Tetragonal Rb2GeH5F from first principles

This crystal was derived from Rb2SiH5F (I4mm) by replacing Si by Ge.

VASP relaxed the cell in HSE06, with PBE PAW potentials (H, F, Ge_d, Rb_sv), a 520 eV cutoff, Gaussian smearing of 0.02 eV, 25% exact exchange screened at 0.2 1/Å, and energies, forces and stresses corrected to twice the k-points along each axis by r2SCAN's change. That geometry also served for SCAN (GPAW). A copy was also relaxed with r2SCAN (VASP) and the machine-learned potential PET-MAD-S 1.6.

Computing times, on virtual CPUs of a shared Intel Xeon server
Method | k-points | One run
HSE06 (VASP) | 2×2×2 | not given
r2SCAN (VASP) | 6×6×6 | not given
SCAN (GPAW) | 6×6×6 | 4.8 min on 2 CPUs
DD-r2SCANH (VASP) | 3×3×3 | not given
PET-MAD-S 1.6 | n/a | under 1 s on 1 CPU
One run is the wall time to compute the 9-atom cell from scratch, at fixed geometry with those k-points, plus any analysis of its bands, orbitals and charges, which differs between methods. One run of DD-r2SCANH (VASP) leaves out the run for its permittivity. Semilocal runs correct the energies, forces and stresses of HSE06 (VASP) for a coarse k-mesh, and a single run's time leaves them out.

The HSE06 k-mesh is coarse, which can put its gap about 0.1 eV off.

The crystal is tetragonal, I4mm (No. 107), with a = 5.780 Å, c = 8.704 Å. Its sites are H 2a (0, 0, 0.043), 8c (0.202, 0.202, 0.244); F 2a (0, 0, 0.467); Ge 2a (0, 0, 0.232); Rb 4b (0, 1/2, 0.496). Ge has 1 F at 2.05 and 5 H at 1.64 to 1.65 Å.

Property | HSE06 | r2SCAN | PET-MAD-S 1.6 | SCAN
Band gap (eV) | 2.80 | 2.17 | n/a | 2.08
Formation energy (eV/atom) | −0.545 | −0.608 | −0.572 | n/a
Volume per atom (Å³) | 16.15 | 15.73 | 16.25 | n/a
Bulk modulus (GPa) | 16 | 19 | 17 | n/a
Harmonic-mean electron mass (m_e) | n/a | 0.531 | n/a | 0.531
Harmonic-mean hole mass (m_e) | n/a | 1.28 | n/a | 1.31
Shear modulus (GPa) | 8 | 9 | 8 | n/a

In HSE06 the gap is indirect; the valence edge is mainly H s. The hybrid DD-r2SCANH in the program VASP disagrees on the band gap, giving 4.30 eV. LDA in the program GPAW disagrees on the volume per atom, giving 14.08 Å³.

At 0 K, PBEsol in the program VASP finds no imaginary vibration at the zone centre.